Tetragonal LiYOS from first principles

LiYOS was built from LiLaOS (P4/nmm) by replacing La by Y.

VASP relaxed the cell in r2SCAN, with PBE PAW potentials (Li_sv, O, S, Y_sv), a 520 eV cutoff, Gaussian smearing of 0.02 eV. That geometry also served for the hybrid HSE06 (VASP). A copy was also relaxed with PBEsol (VASP).

Computing times, on virtual CPUs of a shared Intel Xeon server
Method | k-points | One run
r2SCAN (VASP) | 7×7×3 | 2.8 min on 1 CPU
PBEsol (VASP) | 7×7×3 | 43 s on 1 CPU
r2SCAN+rVV10 (VASP) | 7×7×3 | 3 min on 1 CPU
mTASK (VASP) | 7×7×3 | 8.7 min on 1 CPU
HSE06 (VASP) | 4×4×2 | 2.3 min on 8 CPUs
HSEsol (VASP) | 4×4×2 | 2.4 min on 8 CPUs
HSE06+BSE (VASP) | 7×7×3 | 10 min on 16 CPUs
One run is the wall time to compute the 8-atom cell from scratch, at fixed geometry with those k-points, plus any analysis of its bands, orbitals and charges, which differs between methods. The time of a method with +BSE in its name includes its semilocal bands and screening, but not the run whose gap it borrows.

The formation energy's elemental references include the S8 molecule. For the thermal conductivity, force constants were fitted to randomly displaced supercells, with k-meshes of their own, for the phonons' Boltzmann equation with three-phonon, four-phonon and isotope scattering. The crystal is perfect, ordered and at its 0 K volume, and conduction and scattering by electrons are left out. With r2SCAN or PBEsol, half of about 90 measured crystals came within a fifth and nine in ten within a factor of 2, not counting the softest and most anharmonic, for which no value is given. Where no program gave Born charges under r2SCAN, PBEsol's were used, which in eleven tests changed a value by up to 4%. A learned potential lacks long-range dipole forces, and is typically 10 to 25% from DFT.

The crystal is tetragonal (P4/nmm). Its primitive cell in fractional coordinates:
a, b, c = 3.826, 3.826, 8.542 Å; α, β, γ = 90°, 90°, 90°
Li 0 0 0
Li 0.5 0.5 0
O 0 0 0.5
O 0.5 0.5 0.5
S 0.5 0 0.8279
S 0 0.5 0.1721
Y 0.5 0 0.3681
Y 0 0.5 0.6319

Band gap (eV): r2SCAN gives 3.59, HSE06 gives 4.08, PBEsol gives 2.92
Formation energy (eV/atom): r2SCAN gives −2.750, PBEsol gives −2.530
Volume per atom (Å³): r2SCAN gives 15.63, PBEsol gives 15.23
Mean lattice thermal conductivity at 300 K (W/(m K)): r2SCAN gives 9.86, PBEsol gives 9.85

In r2SCAN the gap is direct; the valence edge is mainly S p and O p. Excitons were added by the Bethe-Salpeter equation (HSE06+BSE, in VASP), on PBEsol bands moved rigidly to the gap of HSE06. The equation's k-mesh and limited bands can put its refractive index 5% off, or 10% near the absorption edge. HSE06's gap is often 1 to 3 eV too narrow in a wide-gap crystal, and about 1 eV in a thin film, which puts the excitons too low by as much, and an index up to 15% too high. In HSE06+BSE, the mean refractive index at 589 nm is 2.43.

At 0 K, PBEsol finds no imaginary vibration at the zone centre.